Relaxed structures: GaAlS3

Films of GaAlS3 with (010) faces were cut to different thicknesses. Each has the bulk's composition, and bare surfaces. Indices refer to the conventional cell of the ordered crystal (Cm). The in-plane lattice was held at the bulk's, and all atoms relaxed.

GaAlS3 (Cm), relaxed in PBEsol (GPAW):
{"group": "Cm", "cell": {"a": 15.291, "b": 3.623, "c": 7.001, "beta": 102.98}, "sites": [["Al", "2a", 0.1623, 0.5, 0.3263], ["Al", "2a", 0.4128, 0.5, 0.2061], ["Ga", "2a", 0.0875, 0, 0.8124], ["Ga", "2a", 0.3389, 0, 0.6981], ["S", "2a", 0.0009, 0.5, 0.2187], ["S", "2a", 0.1715, 0, 0.5653], ["S", "2a", 0.18, 0, 0.1165], ["S", "2a", 0.3183, 0.5, 0.9058], ["S", "2a", 0.3285, 0.5, 0.4403], ["S", "2a", 0.4991, 0, 0.7106]]}

The (010) surface of GaAlS3 (Cm), 3.6 Å film, relaxed in PBEsol (GPAW):
20
Lattice="7.0007 -0.0001 0 -3.4341 14.9002 0 0 0 14.8115" pbc="T T F"
S 5.32 5.104 5.723
S -1.726 9.82 5.729
S 1.985 10.41 6.421
S 1.556 4.472 6.451
S 1.717 14.607 6.475
S 1.816 0.299 6.585
Al -0.089 5.998 6.925
Ga 3.673 8.875 6.934
Ga 3.638 5.173 7.204
Al -0.057 9.742 7.185
Al 1.66 2.292 7.626
Ga 1.921 12.623 7.608
Ga 5.39 1.425 7.877
Al -1.806 13.448 7.887
S 0.099 7.749 8.227
S 3.434 7.157 8.336
S 3.702 2.96 8.39
S -0.161 11.923 8.361
S -0.009 2.37 9.082
S 3.603 12.554 9.089

The (010) surface of GaAlS3 (Cm), 5.4 Å film, relaxed in PBEsol (GPAW):
30
Lattice="7.0007 -0.0001 0 -3.4341 14.9002 0 0 0 16.623" pbc="T T F"
S 2.201 11.312 5.132
S 1.364 3.559 5.192
S 5.251 0.212 6.226
S -1.685 14.738 6.291
S 5.102 5.183 6.39
S -1.475 9.691 6.419
Ga 1.856 12.931 6.607
Al 1.697 1.984 6.664
Ga 3.399 10.316 6.746
Al 0.191 4.534 6.78
Ga 5.124 0.977 8.311
S 3.311 2.517 8.311
S -0.027 2.555 8.311
Ga 3.964 4.867 8.311
S 1.565 5.639 8.311
S 1.959 9.256 8.311
Al -0.358 10.092 8.311
S 0.207 12.398 8.311
S 3.575 12.39 8.311
Al -1.625 13.889 8.311
Al 0.191 4.534 9.843
Ga 3.399 10.316 9.877
Al 1.697 1.984 9.959
Ga 1.856 12.931 10.016
S 5.102 5.183 10.233
S -1.475 9.691 10.204
S -1.685 14.738 10.332
S 5.251 0.212 10.397
S 1.364 3.559 11.431
S 2.201 11.312 11.491

The (010) surface of GaAlS3 (Cm), 7.2 Å film, relaxed in PBEsol (GPAW):
40
Lattice="7.0007 -0.0001 0 -3.4341 14.9002 0 0 0 18.4344" pbc="T T F"
S -2.387 10.422 5.998
S 1.039 10.759 6.259
S 2.849 4.222 6.424
S -0.27 4.115 6.456
S 1.793 0.47 6.621
S 1.719 14.737 6.579
Al 1.317 2.561 7.129
Al -0.735 9.587 7.182
Ga 2.88 9.672 7.183
Al 1.483 5.785 7.437
S -0.202 7.343 7.383
S 3.263 7.38 7.511
Ga 1.298 12.747 7.505
Ga 4.821 4.119 7.737
Ga 5.214 0.587 8.689
Al -2.102 14.608 8.685
S -0.597 12.684 8.813
S 3.246 12.869 8.806
S 3.824 2.412 8.998
S 0.214 1.922 9.079
S -1.503 9.372 9.355
S 2.107 9.862 9.436
S 1.12 5.234 9.621
S 4.963 5.419 9.628
Al -0.385 7.158 9.75
Ga 3.497 8.037 9.746
Ga 3.104 11.569 10.697
Ga 3.015 5.296 10.929
S 1.546 14.83 10.924
Al -0.234 13.235 10.997
S -1.919 14.793 11.051
Al 0.982 2.136 11.252
Ga 4.597 2.222 11.251
Al -0.4 10.012 11.306
S 0.076 7.92 11.813
S 3.436 7.287 11.855
S -1.987 11.565 11.979
S 1.132 11.673 12.011
S 2.756 3.309 12.176
S -0.67 2.972 12.436
